Tetragonal Cu2MnCl4 from first principles

This crystal was built from Ag2MnI4 (I-4) by replacing I by Cl, then replacing Ag by Cu.

VASP relaxed the cell in HSE06, with PBE PAW potentials (Cl, Mn_pv, Cu), a 520 eV cutoff, Gaussian smearing of 0.02 eV, 25% exact exchange screened at 0.2 1/Å, and energies, forces and stresses corrected to twice the k-points along each axis by r2SCAN's change. That geometry also served for G0W0@HSE06 (VASP).

Computing times, on virtual CPUs of a shared Intel Xeon server
Method | k-points | One run
HSE06 (VASP) | 3×3×3 | not given
r2SCAN (VASP) | 7×7×7 | not given
SCAN (GPAW) | 7×7×7 | 9.9 min on 8 CPUs
TASK (GPAW) | 7×7×7 | 5.5 min on 6 CPUs
sX-LDA (VASP) | 3×3×3 | not given
G0W0@HSE06 (VASP) | 3×3×3 | not given
evGW0@r2SCAN (VASP) | 3×3×3 | not given
PBEsol+DMFT (w2dynamics) | 6×6×6 | not given
One run is the wall time to compute the 7-atom cell from scratch, at fixed geometry with those k-points, plus any analysis of its bands, orbitals and charges, which differs between methods. Semilocal runs correct the energies, forces and stresses of HSE06 (VASP) and sX-LDA (VASP) for a coarse k-mesh, and a single run's time leaves them out. DMFT's k-points and times are for primitive cells, which can have fewer atoms, and one run covers its bands and all the iterations of its loop.

The G0W0@HSE06 gap is rough, as its basis and k-mesh aren't fully converged. The formation energy's elemental references include antiferromagnetic fcc Mn. The HSE06 k-mesh is coarse, which can put its gap about 0.05 eV off. Bulk Cu2MnCl4 was computed with parallel spins. At its relaxed geometry under PBEsol, one antiparallel start ends within 15 meV per magnetic atom, so the true order is left open.

data_Cu2MnCl4
_symmetry_space_group_name_H-M 'I-4'
_symmetry_Int_Tables_number 82
_cell_length_a 5.473
_cell_length_b 5.473
_cell_length_c 10.996
_cell_angle_alpha 90
_cell_angle_beta 90
_cell_angle_gamma 90
loop_
_atom_site_label
_atom_site_fract_x
_atom_site_fract_y
_atom_site_fract_z
Mn1 0 0 0.5
Cu1 0 0 0
Cu2 0.5 0 0.25
Cl1 0.2569 0.2481 0.3756

Property | HSE06 | G0W0@HSE06
Band gap (eV) | 3.14 | 3.67
Formation energy (eV/atom) | −1.030 | n/a
Spin moment per atom (μB) | 0.71 | n/a
Volume per atom (Å³) | 23.52 | n/a

In HSE06 the valence edge is mainly Cu d and Cl p. The self-consistent evGW0@r2SCAN in the program VASP gives a band gap of 3.27 eV. Local-orbital PBEsol in the program SIESTA disagrees on the volume per atom, giving 20.28 Å³. PBEsol in the program GPAW disagrees on the band gap, giving 1.35 eV. Dynamical mean-field theory (PBEsol+DMFT in w2dynamics; U = 6.8 eV and J = 0.76 eV on Mn d; a static U of 4 eV on Cl p) describes the paramagnet at 600 K. Such results depend on U and J, and a gap is typically 0.6 eV off. The paramagnet is an insulator, whose states are 0% Mn d just below the gap and 0% just above. It has a gap of about 2.3 eV and unscreened d moments of up to 4.9 μB.

At 0 K, local-orbital PBEsol in the program SIESTA finds no imaginary vibration at the zone centre.